Relaxed structures: Ta2VC3

Biaxial strain was applied to Ta2VC3 in the (001) plane. Positive strain is tensile. The atoms and the rest of the lattice relaxed, so that the only stress is the imposed one.

Ta2VC3 (I4/mmm), relaxed in LDA (GPAW):
{"group": "I4/mmm", "cell": {"a": 3.062, "c": 13.004}, "sites": [["C", "2b", 0, 0, 0.5], ["C", "4e", 0, 0, 0.1645], ["Ta", "4e", 0, 0, 0.3388], ["V", "2a", 0, 0, 0]]}

Ta2VC3 (I4/mmm), relaxed in revTPSS (VASP):
{"group": "I4/mmm", "cell": {"a": 3.091, "c": 13.146}, "sites": [["C", "2b", 0, 0, 0.5], ["C", "4e", 0, 0, 0.1649], ["Ta", "4e", 0, 0, 0.339], ["V", "2a", 0, 0, 0]]}

Ta2VC3 (I4/mmm), relaxed in PBE (CP2K):
{"group": "I4/mmm", "cell": {"a": 3.098, "c": 13.195}, "sites": [["C", "2b", 0, 0, 0.5], ["C", "4e", 0, 0, 0.1653], ["Ta", "4e", 0, 0, 0.3394], ["V", "2a", 0, 0, 0]]}

Ta2VC3 (I4/mmm), -0.75% biaxial strain in the (001) plane, relaxed in r2SCAN (VASP):
{"group": "I4/mmm", "cell": {"a": 3.075, "c": 13.267}, "sites": [["C", "2b", 0, 0, 0.5], ["C", "4e", 0, 0, 0.1653], ["Ta", "4e", 0, 0, 0.3407], ["V", "2a", 0, 0, 0]]}

Ta2VC3 (I4/mmm), -0.75% biaxial strain in the (001) plane, relaxed in PBEsol (VASP):
{"group": "I4/mmm", "cell": {"a": 3.06, "c": 13.142}, "sites": [["C", "2b", 0, 0, 0.5], ["C", "4e", 0, 0, 0.1649], ["Ta", "4e", 0, 0, 0.3393], ["V", "2a", 0, 0, 0]]}

Ta2VC3 (I4/mmm), -0.75% biaxial strain in the (001) plane, relaxed in LDA (GPAW):
{"group": "I4/mmm", "cell": {"a": 3.039, "c": 13.041}, "sites": [["C", "2b", 0, 0, 0.5], ["C", "4e", 0, 0, 0.1647], ["Ta", "4e", 0, 0, 0.3392], ["V", "2a", 0, 0, 0]]}

Ta2VC3 (I4/mmm), -0.75% biaxial strain in the (001) plane, relaxed in revTPSS (VASP):
{"group": "I4/mmm", "cell": {"a": 3.068, "c": 13.18}, "sites": [["C", "2b", 0, 0, 0.5], ["C", "4e", 0, 0, 0.1651], ["Ta", "4e", 0, 0, 0.3393], ["V", "2a", 0, 0, 0]]}

Ta2VC3 (I4/mmm), -0.75% biaxial strain in the (001) plane, relaxed in PBE (CP2K):
{"group": "I4/mmm", "cell": {"a": 3.075, "c": 13.232}, "sites": [["C", "2b", 0, 0, 0.5], ["C", "4e", 0, 0, 0.1655], ["Ta", "4e", 0, 0, 0.3398], ["V", "2a", 0, 0, 0]]}

Ta2VC3 (I4/mmm), +0.75% biaxial strain in the (001) plane, relaxed in r2SCAN (VASP):
{"group": "I4/mmm", "cell": {"a": 3.122, "c": 13.183}, "sites": [["C", "2b", 0, 0, 0.5], ["C", "4e", 0, 0, 0.1648], ["Ta", "4e", 0, 0, 0.3399], ["V", "2a", 0, 0, 0]]}

Ta2VC3 (I4/mmm), +0.75% biaxial strain in the (001) plane, relaxed in PBEsol (VASP):
{"group": "I4/mmm", "cell": {"a": 3.106, "c": 13.07}, "sites": [["C", "2b", 0, 0, 0.5], ["C", "4e", 0, 0, 0.1643], ["Ta", "4e", 0, 0, 0.3386], ["V", "2a", 0, 0, 0]]}

Ta2VC3 (I4/mmm), +0.75% biaxial strain in the (001) plane, relaxed in LDA (GPAW):
{"group": "I4/mmm", "cell": {"a": 3.085, "c": 12.968}, "sites": [["C", "2b", 0, 0, 0.5], ["C", "4e", 0, 0, 0.1642], ["Ta", "4e", 0, 0, 0.3385], ["V", "2a", 0, 0, 0]]}

Ta2VC3 (I4/mmm), +0.75% biaxial strain in the (001) plane, relaxed in revTPSS (VASP):
{"group": "I4/mmm", "cell": {"a": 3.114, "c": 13.113}, "sites": [["C", "2b", 0, 0, 0.5], ["C", "4e", 0, 0, 0.1646], ["Ta", "4e", 0, 0, 0.3386], ["V", "2a", 0, 0, 0]]}

Ta2VC3 (I4/mmm), +0.75% biaxial strain in the (001) plane, relaxed in PBE (CP2K):
{"group": "I4/mmm", "cell": {"a": 3.121, "c": 13.158}, "sites": [["C", "2b", 0, 0, 0.5], ["C", "4e", 0, 0, 0.165], ["Ta", "4e", 0, 0, 0.3391], ["V", "2a", 0, 0, 0]]}

Ta2VC3 (I4/mmm), +1.5% biaxial strain in the (001) plane, relaxed in r2SCAN (VASP):
{"group": "I4/mmm", "cell": {"a": 3.145, "c": 13.142}, "sites": [["C", "2b", 0, 0, 0.5], ["C", "4e", 0, 0, 0.1645], ["Ta", "4e", 0, 0, 0.3396], ["V", "2a", 0, 0, 0]]}

Ta2VC3 (I4/mmm), +1.5% biaxial strain in the (001) plane, relaxed in PBEsol (VASP):
{"group": "I4/mmm", "cell": {"a": 3.13, "c": 13.032}, "sites": [["C", "2b", 0, 0, 0.5], ["C", "4e", 0, 0, 0.164], ["Ta", "4e", 0, 0, 0.3382], ["V", "2a", 0, 0, 0]]}

Ta2VC3 (I4/mmm), +1.5% biaxial strain in the (001) plane, relaxed in LDA (GPAW):
{"group": "I4/mmm", "cell": {"a": 3.108, "c": 12.93}, "sites": [["C", "2b", 0, 0, 0.5], ["C", "4e", 0, 0, 0.1639], ["Ta", "4e", 0, 0, 0.3381], ["V", "2a", 0, 0, 0]]}

Ta2VC3 (I4/mmm), +1.5% biaxial strain in the (001) plane, relaxed in revTPSS (VASP):
{"group": "I4/mmm", "cell": {"a": 3.138, "c": 13.078}, "sites": [["C", "2b", 0, 0, 0.5], ["C", "4e", 0, 0, 0.1643], ["Ta", "4e", 0, 0, 0.3383], ["V", "2a", 0, 0, 0]]}

Ta2VC3 (I4/mmm), +1.5% biaxial strain in the (001) plane, relaxed in PBE (CP2K):
{"group": "I4/mmm", "cell": {"a": 3.144, "c": 13.121}, "sites": [["C", "2b", 0, 0, 0.5], ["C", "4e", 0, 0, 0.1648], ["Ta", "4e", 0, 0, 0.3388], ["V", "2a", 0, 0, 0]]}

Ta2VC3 (I4/mmm), +1.5% biaxial strain in the (001) plane, other dimensions held, relaxed in r2SCAN (VASP):
{"group": "I4/mmm", "cell": {"a": 3.145, "c": 13.225}, "sites": [["C", "2b", 0, 0, 0.5], ["C", "4e", 0, 0, 0.1647], ["Ta", "4e", 0, 0, 0.3401], ["V", "2a", 0, 0, 0]]}

Ta2VC3 (I4/mmm), +1.5% biaxial strain in the (001) plane, other dimensions held, relaxed in PBEsol (VASP):
{"group": "I4/mmm", "cell": {"a": 3.13, "c": 13.106}, "sites": [["C", "2b", 0, 0, 0.5], ["C", "4e", 0, 0, 0.1643], ["Ta", "4e", 0, 0, 0.3386], ["V", "2a", 0, 0, 0]]}

Ta2VC3 (I4/mmm), +1.5% biaxial strain in the (001) plane, other dimensions held, relaxed in LDA (GPAW):
{"group": "I4/mmm", "cell": {"a": 3.108, "c": 13.005}, "sites": [["C", "2b", 0, 0, 0.5], ["C", "4e", 0, 0, 0.1641], ["Ta", "4e", 0, 0, 0.3385], ["V", "2a", 0, 0, 0]]}

Ta2VC3 (I4/mmm), +1.5% biaxial strain in the (001) plane, other dimensions held, relaxed in revTPSS (VASP):
{"group": "I4/mmm", "cell": {"a": 3.138, "c": 13.146}, "sites": [["C", "2b", 0, 0, 0.5], ["C", "4e", 0, 0, 0.1645], ["Ta", "4e", 0, 0, 0.3387], ["V", "2a", 0, 0, 0]]}

Ta2VC3 (I4/mmm), +1.5% biaxial strain in the (001) plane, other dimensions held, relaxed in PBE (CP2K):
{"group": "I4/mmm", "cell": {"a": 3.144, "c": 13.195}, "sites": [["C", "2b", 0, 0, 0.5], ["C", "4e", 0, 0, 0.1649], ["Ta", "4e", 0, 0, 0.3392], ["V", "2a", 0, 0, 0]]}
